Relaxed structures: Sn2Ge5Si

One point defect at a time was put into Sn2Ge5Si: Si vacancy; Si-on-Ge antisite (site 2 of 5); Ge-on-Sn antisite (next to 4 Ge). The perfect cell has 32 atoms. Its lattice was held, and the atoms relaxed.

Sn2Ge5Si (R3m), relaxed in r2SCAN:
{"group": "R3m", "cell": {"a": 4.153, "c": 40.838}, "sites": [["Ge", "3a", 0, 0, 0.253], ["Ge", "3a", 0, 0, 0.3133], ["Ge", "3a", 0, 0, 0.4977], ["Ge", "3a", 0, 0, 0.752], ["Ge", "3a", 0, 0, 0.8121], ["Si", "3a", 0, 0, 0.9977], ["Sn", "3a", 0, 0, 0.0615], ["Sn", "3a", 0, 0, 0.5626]]}

Sn2Ge5Si (R3m), relaxed in PBE:
{"group": "R3m", "cell": {"a": 4.208, "c": 41.388}, "sites": [["Ge", "3a", 0, 0, 0.2532], ["Ge", "3a", 0, 0, 0.3136], ["Ge", "3a", 0, 0, 0.4976], ["Ge", "3a", 0, 0, 0.752], ["Ge", "3a", 0, 0, 0.8121], ["Si", "3a", 0, 0, 0.9977], ["Sn", "3a", 0, 0, 0.0612], ["Sn", "3a", 0, 0, 0.5626]]}

A neutral Si vacancy in Sn2Ge5Si (R3m), 32-atom cell, relaxed in r2SCAN:
{"group": "R3m", "cell": {"a": 8.307, "c": 40.838}, "sites": [["Ge", "3a", 0, 0, 0.187], ["Ge", "3a", 0, 0, 0.2472], ["Ge", "3a", 0, 0, 0.5037], ["Ge", "3a", 0, 0, 0.6842], ["Ge", "3a", 0, 0, 0.7445], ["Ge", "9b", 0.0005, 0.5002, 0.501], ["Ge", "9b", 0.0017, 0.5008, 0.7434], ["Ge", "9b", 0.1702, 0.3405, 0.5224], ["Ge", "9b", 0.1702, 0.3405, 0.0157], ["Ge", "9b", 0.1891, 0.3781, 0.5838], ["Si", "9b", 0.0028, 0.5014, 0.9994], ["Sn", "3a", 0, 0, 0.4363], ["Sn", "3a", 0, 0, 0.9844], ["Sn", "9b", 0.1668, 0.3336, 0.7689], ["Sn", "9b", 0.17, 0.3399, 0.2689]]}

A neutral Si vacancy in Sn2Ge5Si (R3m), 32-atom cell, relaxed in PBE:
{"group": "R3m", "cell": {"a": 8.416, "c": 41.388}, "sites": [["Ge", "3a", 0, 0, 0.1873], ["Ge", "3a", 0, 0, 0.2478], ["Ge", "3a", 0, 0, 0.5045], ["Ge", "3a", 0, 0, 0.6836], ["Ge", "3a", 0, 0, 0.7441], ["Ge", "9b", 0.0005, 0.5002, 0.7431], ["Ge", "9b", 0.0009, 0.5005, 0.5013], ["Ge", "9b", 0.1703, 0.3406, 0.523], ["Ge", "9b", 0.1715, 0.343, 0.0154], ["Ge", "9b", 0.1993, 0.3985, 0.5844], ["Si", "9b", 0.0024, 0.5012, 0.9985], ["Sn", "3a", 0, 0, 0.4372], ["Sn", "3a", 0, 0, 0.9853], ["Sn", "9b", 0, 0.5, 0.4358], ["Sn", "9b", 0.1735, 0.3469, 0.2679]]}

A neutral Si-on-Ge antisite (site 2 of 5) in Sn2Ge5Si (R3m), 32-atom cell, relaxed in r2SCAN:
{"group": "R3m", "cell": {"a": 8.307, "c": 40.838}, "sites": [["Ge", "3a", 0, 0, 0.1876], ["Ge", "3a", 0, 0, 0.2479], ["Ge", "3a", 0, 0, 0.5023], ["Ge", "3a", 0, 0, 0.6876], ["Ge", "9b", 0.0003, 0.5002, 0.747], ["Ge", "9b", 0.0006, 0.5003, 0.5021], ["Ge", "9b", 0.1667, 0.3333, 0.5212], ["Ge", "9b", 0.1667, 0.3334, 0.5813], ["Ge", "9b", 0.1667, 0.3335, 0.0202], ["Si", "3a", 0, 0, 0.0023], ["Si", "3a", 0, 0, 0.7468], ["Si", "9b", 0.1668, 0.3337, 0.3358], ["Sn", "3a", 0, 0, 0.4373], ["Sn", "3a", 0, 0, 0.9385], ["Sn", "9b", 0.0036, 0.5018, 0.4371], ["Sn", "9b", 0.1668, 0.3335, 0.2719]]}

A neutral Si-on-Ge antisite (site 2 of 5) in Sn2Ge5Si (R3m), 32-atom cell, relaxed in PBE:
{"group": "R3m", "cell": {"a": 8.416, "c": 41.388}, "sites": [["Ge", "3a", 0, 0, 0.1875], ["Ge", "3a", 0, 0, 0.248], ["Ge", "3a", 0, 0, 0.5023], ["Ge", "3a", 0, 0, 0.6875], ["Ge", "9b", 0, 0.5, 0.1878], ["Ge", "9b", 0.0004, 0.5002, 0.7469], ["Ge", "9b", 0.0007, 0.5004, 0.5021], ["Ge", "9b", 0.1667, 0.3334, 0.5814], ["Ge", "9b", 0.1668, 0.3335, 0.0199], ["Si", "3a", 0, 0, 0.0024], ["Si", "3a", 0, 0, 0.7467], ["Si", "9b", 0.1669, 0.3338, 0.3359], ["Sn", "3a", 0, 0, 0.4373], ["Sn", "3a", 0, 0, 0.9388], ["Sn", "9b", 0.0042, 0.5021, 0.437], ["Sn", "9b", 0.1668, 0.3336, 0.2722]]}

A neutral Ge-on-Sn antisite (next to 4 Ge) in Sn2Ge5Si (R3m), 32-atom cell, relaxed in r2SCAN:
{"group": "R3m", "cell": {"a": 8.307, "c": 40.838}, "sites": [["Ge", "3a", 0, 0, 0.1878], ["Ge", "3a", 0, 0, 0.2479], ["Ge", "3a", 0, 0, 0.437], ["Ge", "3a", 0, 0, 0.4991], ["Ge", "3a", 0, 0, 0.6868], ["Ge", "3a", 0, 0, 0.747], ["Ge", "9b", 0.0004, 0.5002, 0.5022], ["Ge", "9b", 0.0011, 0.5006, 0.2476], ["Ge", "9b", 0.0017, 0.5008, 0.1871], ["Ge", "9b", 0.168, 0.3361, 0.0209], ["Ge", "9b", 0.1733, 0.3466, 0.0817], ["Si", "3a", 0, 0, 0.0033], ["Si", "9b", 0.0003, 0.5001, 0.0023], ["Sn", "3a", 0, 0, 0.9385], ["Sn", "9b", 0, 0.5, 0.9384], ["Sn", "9b", 0.0001, 0.5001, 0.4373]]}

A neutral Ge-on-Sn antisite (next to 4 Ge) in Sn2Ge5Si (R3m), 32-atom cell, relaxed in PBE:
{"group": "R3m", "cell": {"a": 8.416, "c": 41.388}, "sites": [["Ge", "3a", 0, 0, 0.1877], ["Ge", "3a", 0, 0, 0.2479], ["Ge", "3a", 0, 0, 0.437], ["Ge", "3a", 0, 0, 0.4991], ["Ge", "3a", 0, 0, 0.6865], ["Ge", "3a", 0, 0, 0.7468], ["Ge", "9b", 0.0004, 0.5002, 0.5022], ["Ge", "9b", 0.0011, 0.5006, 0.2476], ["Ge", "9b", 0.0017, 0.5009, 0.1871], ["Ge", "9b", 0.168, 0.3359, 0.0206], ["Ge", "9b", 0.1732, 0.3465, 0.0815], ["Si", "3a", 0, 0, 0.0034], ["Si", "9b", 0.0003, 0.5002, 0.0025], ["Sn", "3a", 0, 0, 0.9388], ["Sn", "9b", 0, 0.5, 0.9388], ["Sn", "9b", 0.0001, 0.5, 0.4373]]}
